Relaxed structures: K3S2O

Biaxial strain was applied to K3S2O in the (0001) plane. Positive strain is tensile. Indices refer to the conventional cell of the ordered crystal (P3). The atoms and the rest of the lattice relaxed, so that the only stress is the imposed one.

K3S2O (P3), -1.6% biaxial strain in the (0001) plane, relaxed in PBE (VASP):
{"group": "P3", "cell": {"a": 8.123, "c": 5.603}, "sites": [["K", "3d", 0.032, 0.6301, 0.5281], ["K", "3d", 0.2769, 0.0059, 0.0195], ["O", "1a", 0, 0, 0.2887], ["O", "1b", "1/3", "2/3", 0.8091], ["S", "1a", 0, 0, 0.5925], ["S", "1b", "1/3", "2/3", 0.115], ["S", "1c", "2/3", "1/3", 0.2163], ["S", "1c", "2/3", "1/3", 0.8353]]}

K3S2O (P3), -0.8% biaxial strain in the (0001) plane, relaxed in PBE (VASP):
{"group": "P3", "cell": {"a": 8.189, "c": 5.568}, "sites": [["K", "3d", 0.0323, 0.6306, 0.5292], ["K", "3d", 0.2782, 0.0075, 0.0213], ["O", "1a", 0, 0, 0.2861], ["O", "1b", "1/3", "2/3", 0.8044], ["S", "1a", 0, 0, 0.592], ["S", "1b", "1/3", "2/3", 0.1122], ["S", "1c", "2/3", "1/3", 0.2187], ["S", "1c", "2/3", "1/3", 0.8351]]}

K3S2O (P3), +0.8% biaxial strain in the (0001) plane, relaxed in PBE (VASP):
{"group": "P3", "cell": {"a": 8.321, "c": 5.502}, "sites": [["K", "3d", 0.033, 0.6311, 0.5316], ["K", "3d", 0.2806, 0.0107, 0.025], ["O", "1a", 0, 0, 0.2807], ["O", "1b", "1/3", "2/3", 0.7944], ["S", "1a", 0, 0, 0.5905], ["S", "1b", "1/3", "2/3", 0.1058], ["S", "1c", "2/3", "1/3", 0.2237], ["S", "1c", "2/3", "1/3", 0.8352]]}

K3S2O (P3), +1.6% biaxial strain in the (0001) plane, relaxed in PBE (VASP):
{"group": "P3", "cell": {"a": 8.387, "c": 5.472}, "sites": [["K", "3d", 0.0333, 0.6311, 0.5328], ["K", "3d", 0.2815, 0.0123, 0.0268], ["O", "1a", 0, 0, 0.2781], ["O", "1b", "1/3", "2/3", 0.7896], ["S", "1a", 0, 0, 0.5897], ["S", "1b", "1/3", "2/3", 0.1026], ["S", "1c", "2/3", "1/3", 0.226], ["S", "1c", "2/3", "1/3", 0.8352]]}

K3S2O (P3), +1.6% biaxial strain in the (0001) plane, other dimensions held, relaxed in PBE (VASP):
{"group": "P3", "cell": {"a": 8.387, "c": 5.534}, "sites": [["K", "3d", 0.033, 0.6304, 0.5327], ["K", "3d", 0.2809, 0.0119, 0.0266], ["O", "1a", 0, 0, 0.2797], ["O", "1b", "1/3", "2/3", 0.7917], ["S", "1a", 0, 0, 0.588], ["S", "1b", "1/3", "2/3", 0.1015], ["S", "1c", "2/3", "1/3", 0.2239], ["S", "1c", "2/3", "1/3", 0.8372]]}
